Relaxed structures: CrAlSe3

Sheets with different numbers of (001) layers were taken from layered CrAlSe3, stacked as in the bulk. Indices refer to the conventional cell of the ordered crystal (P21/m). Each sheet stands free in vacuum, and its atoms and in-plane lattice relaxed.

CrAlSe3 (P21/m), spin-polarized, relaxed in rVV10:
{"group": "P2_1/m", "cell": {"a": 6.339, "b": 3.777, "c": 10.13, "beta": 96.63}, "sites": [["Al", "2e", 0.0121, 0.75, 0.244], ["Cr", "2e", 0.4671, 0.25, 0.3345], ["Se", "2e", 0.1664, 0.25, 0.1394], ["Se", "2e", 0.2672, 0.75, 0.4485], ["Se", "2e", 0.3637, 0.25, 0.7872]]}

A sheet of CrAlSe3 (P21/m), 1 layer, spin-polarized, relaxed in r2SCAN+rVV10:
10
Lattice="3.7261 0 0 0 6.2456 0 0 0 20.2579" pbc="T T F"
Se 2.795 5.358 6.51
Se 0.932 2.476 7.296
Al 0.932 0.16 7.572
Cr 2.795 3.708 8.475
Se 0.932 5.095 9.611
Se 2.795 2.304 10.647
Cr 0.932 3.691 11.783
Al 2.795 0.993 12.686
Se 2.795 4.923 12.962
Se 0.932 2.04 13.747

A sheet of CrAlSe3 (P21/m), 1 layer, spin-polarized, relaxed in rVV10:
10
Lattice="3.7747 0 0 0 6.3274 0 0 0 20.2579" pbc="T T F"
Se 2.831 5.429 6.474
Se 0.944 2.529 7.249
Al 0.944 0.184 7.54
Cr 2.831 3.758 8.457
Se 0.944 5.155 9.605
Se 2.831 2.34 10.653
Cr 0.944 3.738 11.801
Al 2.831 0.984 12.718
Se 2.831 4.967 13.009
Se 0.944 2.067 13.784

A sheet of CrAlSe3 (P21/m), 2 layers, spin-polarized, relaxed in r2SCAN+rVV10:
20
Lattice="3.7266 0 0 0 6.2485 0 0 0 30.3207" pbc="T T F"
Se 2.795 5.351 6.5
Se 0.932 2.467 7.284
Al 0.932 0.151 7.561
Cr 2.795 3.698 8.464
Se 0.932 5.086 9.6
Se 2.795 2.288 10.632
Cr 0.932 3.676 11.765
Al 2.795 0.964 12.669
Se 2.795 4.898 12.957
Se 0.932 2.026 13.719
Se 2.795 0.281 16.601
Se 0.932 3.658 17.364
Al 0.932 1.343 17.652
Cr 2.795 4.879 18.556
Se 0.932 0.019 19.689
Se 2.795 3.469 20.72
Cr 0.932 4.857 21.857
Al 2.795 2.156 22.759
Se 2.795 6.088 23.037
Se 0.932 3.204 23.82

A sheet of CrAlSe3 (P21/m), 2 layers, spin-polarized, relaxed in rVV10:
20
Lattice="3.7755 0 0 0 6.333 0 0 0 30.3207" pbc="T T F"
Se 2.832 5.423 6.469
Se 0.944 2.519 7.243
Al 0.944 0.173 7.535
Cr 2.832 3.748 8.451
Se 0.944 5.147 9.599
Se 2.832 2.326 10.644
Cr 0.944 3.725 11.789
Al 2.832 0.951 12.702
Se 2.832 4.939 13.014
Se 0.944 2.051 13.754
Se 2.832 0.288 16.566
Se 0.944 3.732 17.307
Al 0.944 1.388 17.619
Cr 2.832 4.947 18.532
Se 0.944 0.012 19.677
Se 2.832 3.524 20.721
Cr 0.944 4.924 21.87
Al 2.832 2.166 22.786
Se 2.832 6.152 23.077
Se 0.944 3.249 23.851
